Relaxed structures: Si5C3Ge2

In Si5C3Ge2, every Si atom was replaced by Sn or Pb. Each began in the structure of Si5C3Ge2, and the atoms and the lattice relaxed within its symmetry.

Si5C3Ge2 (Imm2), relaxed in r2SCAN (VASP) (doubtful: it relaxed to a cell whose proportions differ from the given one's by over 8%):
{"group": "Imm2", "cell": {"a": 3.314, "b": 17.629, "c": 4.723}, "sites": [["C", "2b", 0, 0.5, 0.0082], ["C", "4d", 0, 0.082, 0.0053], ["Ge", "4d", 0, 0.3052, 0.0144], ["Si", "2a", 0, 0, 0.2743], ["Si", "4d", 0, 0.1785, 0.1829], ["Si", "4d", 0, 0.4184, 0.2812]]}

Si5C3Ge2 (Imm2), relaxed in LDA (CP2K):
{"group": "Imm2", "cell": {"a": 3.116, "b": 18.061, "c": 4.633}, "sites": [["C", "2b", 0, 0.5, 0.01], ["C", "4d", 0, 0.0805, 0.0102], ["Ge", "4d", 0, 0.3071, 0.036], ["Si", "2a", 0, 0, 0.2742], ["Si", "4d", 0, 0.1782, 0.1588], ["Si", "4d", 0, 0.4211, 0.2779]]}

Sn5C3Ge2 (Imm2), relaxed in r2SCAN (VASP):
{"group": "Imm2", "cell": {"a": 3.835, "b": 19.735, "c": 5.398}, "sites": [["C", "2b", 0, 0.5, 0.0058], ["C", "4d", 0, 0.0846, 0.002], ["Ge", "4d", 0, 0.3044, 0.0073], ["Sn", "2a", 0, 0, 0.2745], ["Sn", "4d", 0, 0.1824, 0.1989], ["Sn", "4d", 0, 0.4146, 0.2766]]}

Sn5C3Ge2 (Imm2), relaxed in LDA (CP2K):
{"group": "Imm2", "cell": {"a": 3.737, "b": 19.441, "c": 5.284}, "sites": [["C", "2a", 0, 0, 0.0052], ["C", "4d", 0, 0.4154, 0.0026], ["Ge", "4d", 0, 0.1957, 0.0097], ["Sn", "2b", 0, 0.5, 0.2735], ["Sn", "4d", 0, 0.0852, 0.2753], ["Sn", "4d", 0, 0.3178, 0.198]]}

Pb5C3Ge2 (Imm2), relaxed in r2SCAN (VASP):
{"group": "Imm2", "cell": {"a": 4.001, "b": 20.708, "c": 5.713}, "sites": [["C", "2a", 0, 0, 0.9924], ["C", "4d", 0, 0.4151, 0.9981], ["Ge", "4d", 0, 0.197, 0.9924], ["Pb", "2b", 0, 0.5, 0.7245], ["Pb", "4d", 0, 0.0865, 0.7265], ["Pb", "4d", 0, 0.3177, 0.7996]]}

Pb5C3Ge2 (Imm2), relaxed in LDA (CP2K):
{"group": "Imm2", "cell": {"a": 3.867, "b": 20.021, "c": 5.504}, "sites": [["C", "2b", 0, 0.5, 0.0064], ["C", "4d", 0, 0.0852, 0.0026], ["Ge", "4d", 0, 0.3033, 0.0076], ["Pb", "2a", 0, 0, 0.2738], ["Pb", "4d", 0, 0.1826, 0.2014], ["Pb", "4d", 0, 0.4137, 0.2733]]}
